Relaxed structures: Hf2TiSe4Te2

Sheets with different numbers of (001) layers were taken from layered Hf2TiSe4Te2, stacked as in the bulk. Indices refer to the conventional cell of the ordered crystal (Cm). Each sheet stands free in vacuum, and its atoms and in-plane lattice relaxed.

Hf2TiSe4Te2 (Cm), relaxed in rVV10:
{"group": "Cm", "cell": {"a": 19.742, "b": 3.788, "c": 6.443, "beta": 90.33}, "sites": [["Hf", "2a", 0.1622, 0.5, 0.9885], ["Hf", "2a", 0.3341, 0, 0.9821], ["Se", "2a", 0.0513, 0.5, 0.754], ["Se", "2a", 0.1089, 0, 0.2359], ["Se", "2a", 0.2213, 0, 0.7482], ["Se", "2a", 0.3933, 0.5, 0.755], ["Te", "2a", 0.277, 0.5, 0.2792], ["Te", "2a", 0.4492, 0, 0.2693], ["Ti", "2a", 0.0029, 0, 0.988]]}

A sheet of Hf2TiSe4Te2 (Cm), 1 layer, relaxed in r2SCAN+D3(BJ):
9
Lattice="9.9666 -0.0012 0 -0.7081 3.6909 0 0 0 16.4219" pbc="T T F"
Te 4.931 2.859 6.515
Te 8.637 1.657 6.569
Se 2.099 0.403 6.863
Ti 0.05 0.01 8.362
Hf 6.427 1.233 8.38
Hf 2.773 2.445 8.423
Se 7.204 3.295 9.815
Se 4.296 0.824 9.913
Se 0.618 2.032 9.852

A sheet of Hf2TiSe4Te2 (Cm), 1 layer, relaxed in rVV10:
9
Lattice="10.0476 -0.0007 0 -0.7137 3.72 0 0 0 16.4219" pbc="T T F"
Te 8.7 1.669 6.535
Te 4.976 2.883 6.483
Se 2.116 0.406 6.821
Ti 0.055 0.011 8.361
Hf 6.482 1.244 8.392
Hf 2.791 2.464 8.422
Se 4.327 0.83 9.944
Se 0.622 2.048 9.881
Se 7.267 3.323 9.851

A sheet of Hf2TiSe4Te2 (Cm), 2 layers, relaxed in r2SCAN+D3(BJ):
18
Lattice="9.9557 -0.0014 0 -0.7075 3.6873 0 0 0 22.867" pbc="T T F"
Te 4.937 2.859 6.503
Te 8.639 1.657 6.579
Se 2.091 0.401 6.85
Ti 0.055 0.011 8.382
Hf 6.425 1.233 8.371
Hf 2.775 2.444 8.398
Se 7.195 3.292 9.82
Se 4.288 0.823 9.891
Se 0.638 2.034 9.86
Te 8.639 1.657 13.03
Te 4.979 2.867 12.99
Se 2.124 0.407 13.278
Ti 0.084 0.016 14.797
Hf 2.799 2.449 14.844
Hf 6.447 1.237 14.864
Se 0.653 2.037 16.285
Se 7.241 3.301 16.287
Se 4.297 0.824 16.36

A sheet of Hf2TiSe4Te2 (Cm), 2 layers, relaxed in rVV10:
18
Lattice="10.0479 -0.0003 0 -0.7136 3.7193 0 0 0 22.867" pbc="T T F"
Te 8.716 1.672 6.542
Te 4.987 2.885 6.463
Se 2.109 0.405 6.805
Ti 0.059 0.011 8.381
Hf 6.487 1.245 8.373
Hf 2.796 2.465 8.391
Se 4.327 0.83 9.917
Se 0.646 2.052 9.891
Se 7.265 3.322 9.85
Te 8.713 1.672 13.002
Te 5.03 2.893 12.965
Se 2.143 0.411 13.237
Ti 0.088 0.017 14.799
Hf 2.819 2.469 14.845
Hf 6.506 1.248 14.885
Se 0.658 2.054 16.318
Se 7.313 3.331 16.328
Se 4.332 0.831 16.394
